Trigonal Cd6Se5Te from first principles

The starting structure is that of CdSe (P6_3mc), with 1/6 of the Se replaced by Te in one ordered arrangement.

Method
VASP relaxed the cell in LDA, with PBE PAW potentials (Se, Cd, Te), a 450 eV cutoff, Gaussian smearing of 0.02 eV. That geometry also served for the hybrid PBE0@PBE (GPAW). A copy was also relaxed with the machine-learned potential MACE-MPA-0.

Computing times, on virtual CPUs of a shared server
Method | k-points | One run
LDA (VASP) | 4×4×4 | not given
PBE0@PBE (GPAW) | 2×2×2 | 1.7 min on 4 CPUs
MACE-MPA-0 | n/a | under 1 s on 1 CPU
One run is the wall time to compute the 12-atom cell from scratch, at fixed geometry with those k-points, plus any analysis of its bands, orbitals and charges, which differs between methods.

Spin-orbit coupling is left out of the properties listed below, though the crystal holds Te.

Structure
The crystal is trigonal (R3). Its primitive cell in POSCAR format:
Cd6Se5Te
1.0
-7.0405 3.7272 2.1519
-7.0405 0 -4.3038
-7.0405 -3.7272 2.1519
Se Cd Te
5 6 1
Direct
0.9603 0.9603 0.9603
0.7922 0.121 0.4634
0.121 0.4634 0.7922
0.6217 0.6217 0.6217
0.4634 0.7922 0.121
0.8364 0.8364 0.8364
0.9841 0.3396 0.6818
0.162 0.162 0.162
0.3396 0.6818 0.9841
0.4967 0.4967 0.4967
0.6818 0.9841 0.3396
0.2924 0.2924 0.2924

Properties
Property | Method and value
Band gap (eV) | LDA gives 0.43, PBE0@PBE gives 2.20
Formation energy (eV/atom) | LDA gives −0.499, MACE-MPA-0 gives −0.608
Volume per atom (Å³) | LDA gives 28.23, MACE-MPA-0 gives 31.29
Bulk modulus (GPa) | MACE-MPA-0 gives 38
Harmonic-mean electron mass (m_e) | LDA gives 0.046
Harmonic-mean hole mass (m_e) | LDA gives 0.14

In LDA the gap is direct; the conduction edge is mainly Cd s and Se s.

Stability
At 0 K, MACE-MPA-0 finds no imaginary vibration at the zone centre.